Relaxed structures: Cu2H2OS

Biaxial strain was applied to Cu2H2OS in the (001) plane. Positive strain is tensile. Indices refer to the conventional cell of the ordered crystal (Pm). The atoms and the rest of the lattice relaxed, so that the only stress is the imposed one.

Cu2H2OS (Pm), -1.6% biaxial strain in the (001) plane, relaxed in PBE (VASP):
{"group": "Pm", "cell": {"a": 4.225, "b": 3.699, "c": 4.523, "beta": 90.36}, "sites": [["Cu", "1a", 0.8258, 0, 0.591], ["Cu", "1b", 0.0479, 0.5, 0.9405], ["H", "1a", 0.3905, 0, 0.0894], ["H", "1b", 0.5902, 0.5, 0.2648], ["O", "1b", 0.8135, 0.5, 0.3233], ["S", "1a", 0.3321, 0, 0.7911]]}

Cu2H2OS (Pm), -0.8% biaxial strain in the (001) plane, relaxed in PBE (VASP):
{"group": "Pm", "cell": {"a": 4.259, "b": 3.73, "c": 4.468, "beta": 90.16}, "sites": [["Cu", "1a", 0.8249, 0, 0.5916], ["Cu", "1b", 0.0509, 0.5, 0.9377], ["H", "1a", 0.3867, 0, 0.0925], ["H", "1b", 0.593, 0.5, 0.2638], ["O", "1b", 0.8141, 0.5, 0.3239], ["S", "1a", 0.3304, 0, 0.7905]]}

Cu2H2OS (Pm), +0.8% biaxial strain in the (001) plane, relaxed in PBE (VASP):
{"group": "Pm", "cell": {"a": 4.328, "b": 3.79, "c": 4.355, "beta": 90.21}, "sites": [["Cu", "1a", 0.1775, 0, 0.5923], ["Cu", "1b", 0.9433, 0.5, 0.9307], ["H", "1a", 0.62, 0, 0.1001], ["H", "1b", 0.4015, 0.5, 0.2619], ["O", "1b", 0.1848, 0.5, 0.3249], ["S", "1a", 0.6729, 0, 0.7901]]}

Cu2H2OS (Pm), +1.6% biaxial strain in the (001) plane, relaxed in PBE (VASP):
{"group": "Pm", "cell": {"a": 4.298, "b": 3.82, "c": 4.363, "beta": 90.44}, "sites": [["Cu", "1a", 0.5928, 0, 0.1789], ["Cu", "1b", 0.9261, 0.5, 0.9408], ["H", "1a", 0.104, 0, 0.6235], ["H", "1b", 0.2618, 0.5, 0.3986], ["O", "1b", 0.3254, 0.5, 0.1838], ["S", "1a", 0.7899, 0, 0.6744]]}

Cu2H2OS (Pm), +1.6% biaxial strain in the (001) plane, other dimensions held, relaxed in PBE (VASP):
{"group": "Pm", "cell": {"a": 4.362, "b": 3.82, "c": 4.412, "beta": 90.04}, "sites": [["Cu", "1a", 0.1803, 0, 0.5969], ["Cu", "1b", 0.945, 0.5, 0.9326], ["H", "1a", 0.6225, 0, 0.0933], ["H", "1b", 0.3956, 0.5, 0.2639], ["O", "1b", 0.1803, 0.5, 0.3254], ["S", "1a", 0.6763, 0, 0.7879]]}
